Relaxed structures: BaVN3

In BaVN3, a fraction x of the V atoms was replaced by Ta. Every composition used one cell of 10 atoms with 2 of these sites, and the atoms and the lattice relaxed.

BaVN3 (Cmcm), relaxed in BEEF-vdW (VASP):
{"group": "Cmcm", "cell": {"a": 4.269, "b": 12.88, "c": 5.831}, "sites": [["Ba", "4c", 0, 0.3637, 0.75], ["N", "4a", 0, 0, 0], ["N", "8g", 0.1556, 0.3281, 0.25], ["V", "4c", 0, 0.0864, 0.75]]}

BaVN3 (Cmcm), relaxed in HSE12s (our DFT code):
{"group": "Cmcm", "cell": {"a": 4.182, "b": 12.744, "c": 5.73}, "sites": [["Ba", "4c", 0, 0.3609, 0.75], ["N", "4a", 0, 0, 0], ["N", "8g", 0.1582, 0.3315, 0.25], ["V", "4c", 0, 0.0853, 0.75]]}

Ba2TaVN6 (Amm2), unstable to distortion according to a learned potential, relaxed in PBEsol (our DFT code):
{"group": "Amm2", "cell": {"a": 5.838, "b": 4.308, "c": 12.971}, "sites": [["Ba", "2a", 0, 0, 0.6394], ["Ba", "2b", 0.5, 0, 0.3621], ["N", "4c", 0.2428, 0, 0.9941], ["N", "4d", 0, 0.1534, 0.3269], ["N", "4e", 0.5, 0.1562, 0.681], ["Ta", "2b", 0.5, 0, 0.0872], ["V", "2a", 0, 0, 0.9073]]}

Ba2TaVN6 (Amm2), unstable to distortion according to a learned potential, relaxed in BEEF-vdW (VASP):
{"group": "Amm2", "cell": {"a": 5.952, "b": 4.342, "c": 13.256}, "sites": [["Ba", "2a", 0, 0, 0.642], ["Ba", "2b", 0.5, 0, 0.359], ["N", "4c", 0.2432, 0, 0.9948], ["N", "4d", 0, 0.1544, 0.3283], ["N", "4e", 0.5, 0.1579, 0.6789], ["Ta", "2b", 0.5, 0, 0.0854], ["V", "2a", 0, 0, 0.9097]]}

Ba2TaVN6 (Amm2), unstable to distortion according to a learned potential, relaxed in HSE06 (our DFT code):
{"group": "Amm2", "cell": {"a": 5.881, "b": 4.292, "c": 13.141}, "sites": [["Ba", "2a", 0, 0, 0.6438], ["Ba", "2b", 0.5, 0, 0.3576], ["N", "4c", 0.2419, 0, 0.9942], ["N", "4d", 0, 0.1561, 0.3305], ["N", "4e", 0.5, 0.1583, 0.6773], ["Ta", "2b", 0.5, 0, 0.0847], ["V", "2a", 0, 0, 0.9098]]}

Ba2TaVN6 (Amm2), unstable to distortion according to a learned potential, relaxed in HSE12s (our DFT code):
{"group": "Amm2", "cell": {"a": 5.862, "b": 4.277, "c": 13.119}, "sites": [["Ba", "2a", 0, 0, 0.6441], ["Ba", "2b", 0.5, 0, 0.3573], ["N", "4c", 0.2415, 0, 0.9941], ["N", "4d", 0, 0.1558, 0.3314], ["N", "4e", 0.5, 0.158, 0.6768], ["Ta", "2b", 0.5, 0, 0.0844], ["V", "2a", 0, 0, 0.9099]]}

BaTaN3 (Cmcm), unstable to distortion according to a learned potential, relaxed in PBEsol (our DFT code):
{"group": "Cmcm", "cell": {"a": 4.391, "b": 13.33, "c": 5.961}, "sites": [["Ba", "4c", 0, 0.3572, 0.75], ["N", "4a", 0, 0, 0], ["N", "8g", 0.1547, 0.3195, 0.25], ["Ta", "4c", 0, 0.0915, 0.75]]}

BaTaN3 (Cmcm), unstable to distortion according to a learned potential, relaxed in BEEF-vdW (VASP):
{"group": "Cmcm", "cell": {"a": 4.423, "b": 13.62, "c": 6.067}, "sites": [["Ba", "4c", 0, 0.3538, 0.75], ["N", "4a", 0, 0, 0], ["N", "8g", 0.1567, 0.3218, 0.25], ["Ta", "4c", 0, 0.0892, 0.75]]}

BaTaN3 (Cmcm), unstable to distortion according to a learned potential, relaxed in HSE06 (our DFT code):
{"group": "Cmcm", "cell": {"a": 4.393, "b": 13.507, "c": 6.008}, "sites": [["Ba", "4c", 0, 0.3528, 0.75], ["N", "4a", 0, 0, 0], ["N", "8g", 0.1562, 0.3232, 0.25], ["Ta", "4c", 0, 0.0893, 0.75]]}

BaTaN3 (Cmcm), unstable to distortion according to a learned potential, relaxed in HSE12s (our DFT code):
{"group": "Cmcm", "cell": {"a": 4.382, "b": 13.489, "c": 5.993}, "sites": [["Ba", "4c", 0, 0.3526, 0.75], ["N", "4a", 0, 0, 0], ["N", "8g", 0.1558, 0.3236, 0.25], ["Ta", "4c", 0, 0.0892, 0.75]]}
